Relaxed structures: In3AlP2As2

In In3AlP2As2, one P atom in 8 (next to 4 In) was replaced by N or Si. All runs used one cell of 32 atoms, in which the atoms and the lattice relaxed.

In3AlP2As2 (Pmm2), relaxed in LDA (CP2K):
{"group": "Pmm2", "cell": {"a": 4.115, "b": 8.26, "c": 5.837}, "sites": [["Al", "1d", 0.5, 0.5, 0.7576], ["As", "2h", 0.5, 0.263, 0.5112], ["In", "1c", 0.5, 0, 0.7574], ["In", "2g", 0, 0.2579, 0.2415], ["P", "1a", 0, 0, 0.0084], ["P", "1b", 0, 0.5, 0.9713]]}

N substituting for P (next to 4 In) in In3AlP2As2 (Pmm2), 1 in 8, relaxed in r2SCAN (VASP):
{"group": "Fmm2", "cell": {"a": 16.446, "b": 16.501, "c": 11.697}, "sites": [["Al", "16e", 0.1237, 0.2497, 0.6233], ["As", "16e", 0.122, 0.1299, 0.7482], ["As", "16e", 0.1231, 0.129, 0.2406], ["In", "8c", 0, 0.1132, 0.8928], ["In", "8c", 0, 0.1315, 0.3799], ["In", "8d", 0.1106, 0, 0.1074], ["In", "8d", 0.1281, 0, 0.6208], ["In", "16e", 0.2493, 0.1282, 0.3768], ["N", "4a", 0, 0, 0.997], ["P", "4a", 0, 0, 0.4962], ["P", "8b", 0.25, 0.25, 0.0149], ["P", "8c", 0, 0.2451, 0.0142], ["P", "8d", 0.2448, 0, 0.9955]]}

N substituting for P (next to 4 In) in In3AlP2As2 (Pmm2), 1 in 8, relaxed in PBEsol (Quantum ESPRESSO):
{"group": "Fmm2", "cell": {"a": 16.398, "b": 16.444, "c": 11.654}, "sites": [["Al", "16e", 0.1237, 0.2496, 0.6229], ["As", "16e", 0.1218, 0.1296, 0.7486], ["As", "16e", 0.123, 0.1286, 0.2407], ["In", "8c", 0, 0.1127, 0.8935], ["In", "8c", 0, 0.1316, 0.3803], ["In", "8d", 0.1103, 0, 0.107], ["In", "8d", 0.1282, 0, 0.6205], ["In", "16e", 0.2493, 0.1281, 0.3769], ["N", "4a", 0, 0, 0.9972], ["P", "4a", 0, 0, 0.4964], ["P", "8b", 0.25, 0.25, 0.0144], ["P", "8c", 0, 0.2448, 0.0136], ["P", "8d", 0.2446, 0, 0.9957]]}

N substituting for P (next to 4 In) in In3AlP2As2 (Pmm2), 1 in 8, relaxed in LDA (CP2K):
{"group": "Fmm2", "cell": {"a": 16.294, "b": 16.334, "c": 11.58}, "sites": [["Al", "16e", 0.1238, 0.2496, 0.623], ["As", "16e", 0.1218, 0.1298, 0.7485], ["As", "16e", 0.1231, 0.1289, 0.2406], ["In", "8c", 0, 0.1131, 0.8932], ["In", "8c", 0, 0.1315, 0.38], ["In", "8d", 0.1105, 0, 0.1075], ["In", "8d", 0.1281, 0, 0.6209], ["In", "16e", 0.2493, 0.1281, 0.3767], ["N", "4a", 0, 0, 0.9972], ["P", "4a", 0, 0, 0.4964], ["P", "8b", 0.25, 0.25, 0.0145], ["P", "8c", 0, 0.2449, 0.0139], ["P", "8d", 0.2447, 0, 0.9957]]}

Si substituting for P (next to 4 In) in In3AlP2As2 (Pmm2), 1 in 8, relaxed in r2SCAN (VASP):
{"group": "Fmm2", "cell": {"a": 16.613, "b": 16.739, "c": 11.815}, "sites": [["Al", "16e", 0.125, 0.2497, 0.1209], ["As", "16e", 0.1248, 0.1322, 0.7438], ["As", "16e", 0.1259, 0.1316, 0.2445], ["In", "8c", 0, 0.1284, 0.3781], ["In", "8c", 0, 0.1291, 0.8809], ["In", "8d", 0.1239, 0, 0.6224], ["In", "8d", 0.1251, 0, 0.1208], ["In", "16e", 0.2494, 0.1288, 0.88], ["P", "4a", 0, 0, 0.4949], ["P", "8b", 0.25, 0.25, 0.0142], ["P", "8c", 0, 0.2486, 0.5137], ["P", "8d", 0.2487, 0, 0.4963], ["Si", "4a", 0, 0, 0.9951]]}

Si substituting for P (next to 4 In) in In3AlP2As2 (Pmm2), 1 in 8, relaxed in PBEsol (Quantum ESPRESSO):
{"group": "Fmm2", "cell": {"a": 16.566, "b": 16.663, "c": 11.781}, "sites": [["Al", "16e", 0.125, 0.2497, 0.1204], ["As", "16e", 0.1248, 0.1319, 0.7442], ["As", "16e", 0.126, 0.1313, 0.2448], ["In", "8c", 0, 0.1283, 0.3782], ["In", "8c", 0, 0.1292, 0.8808], ["In", "8d", 0.1239, 0, 0.6222], ["In", "8d", 0.1252, 0, 0.1205], ["In", "16e", 0.2493, 0.1287, 0.8803], ["P", "4a", 0, 0, 0.4951], ["P", "8b", 0.25, 0.25, 0.0138], ["P", "8c", 0, 0.2486, 0.5133], ["P", "8d", 0.2487, 0, 0.4967], ["Si", "4a", 0, 0, 0.9954]]}

Si substituting for P (next to 4 In) in In3AlP2As2 (Pmm2), 1 in 8, relaxed in LDA (CP2K):
{"group": "Fmm2", "cell": {"a": 16.455, "b": 16.543, "c": 11.71}, "sites": [["Al", "16e", 0.125, 0.2497, 0.1205], ["As", "16e", 0.1248, 0.1321, 0.7441], ["As", "16e", 0.1259, 0.1314, 0.2448], ["In", "8c", 0, 0.1284, 0.3781], ["In", "8c", 0, 0.129, 0.8805], ["In", "8d", 0.124, 0, 0.6224], ["In", "8d", 0.125, 0, 0.1209], ["In", "16e", 0.2494, 0.1287, 0.88], ["P", "4a", 0, 0, 0.4952], ["P", "8b", 0.25, 0.25, 0.014], ["P", "8c", 0, 0.2488, 0.5134], ["P", "8d", 0.2489, 0, 0.4967], ["Si", "4a", 0, 0, 0.9955]]}
